Relaxed structures: K3Re2OBr10

A uniaxial stress strained K3Re2OBr10 along [001]. Positive strain is tensile. Indices refer to the conventional cell of the ordered crystal (I4/mmm). The atoms and the rest of the lattice relaxed, so that the only stress is the imposed one.

K3Re2OBr10 (I4/mmm), -1% uniaxial strain along [001], spin-polarized, relaxed in PBEsol (VASP):
{"group": "I4/mmm", "cell": {"a": 7.41, "c": 17.503}, "sites": [["Br", "4e", 0, 0, 0.2486], ["Br", "16m", 0.2384, 0.2384, 0.1129], ["K", "2b", 0, 0, 0.5], ["K", "4d", 0, 0.5, 0.25], ["O", "2a", 0, 0, 0], ["Re", "4e", 0, 0, 0.1048]]}

K3Re2OBr10 (I4/mmm), -2% uniaxial strain along [001], spin-polarized, relaxed in PBEsol (VASP):
{"group": "I4/mmm", "cell": {"a": 7.444, "c": 17.326}, "sites": [["Br", "4e", 0, 0, 0.2507], ["Br", "16m", 0.2375, 0.2375, 0.1135], ["K", "2b", 0, 0, 0.5], ["K", "4d", 0, 0.5, 0.25], ["O", "2a", 0, 0, 0], ["Re", "4e", 0, 0, 0.1058]]}

K3Re2OBr10 (I4/mmm), -3% uniaxial strain along [001], spin-polarized, relaxed in PBEsol (VASP):
{"group": "I4/mmm", "cell": {"a": 7.48, "c": 17.149}, "sites": [["Br", "4e", 0, 0, 0.2529], ["Br", "16m", 0.2364, 0.2364, 0.1142], ["K", "2b", 0, 0, 0.5], ["K", "4d", 0, 0.5, 0.25], ["O", "2a", 0, 0, 0], ["Re", "4e", 0, 0, 0.1068]]}

K3Re2OBr10 (I4/mmm), -3% uniaxial strain along [001], other dimensions held, spin-polarized, relaxed in PBEsol (VASP):
{"group": "I4/mmm", "cell": {"a": 7.379, "c": 17.149}, "sites": [["Br", "4e", 0, 0, 0.2525], ["Br", "16m", 0.2393, 0.2393, 0.1139], ["K", "2b", 0, 0, 0.5], ["K", "4d", 0, 0.5, 0.25], ["O", "2a", 0, 0, 0], ["Re", "4e", 0, 0, 0.1067]]}
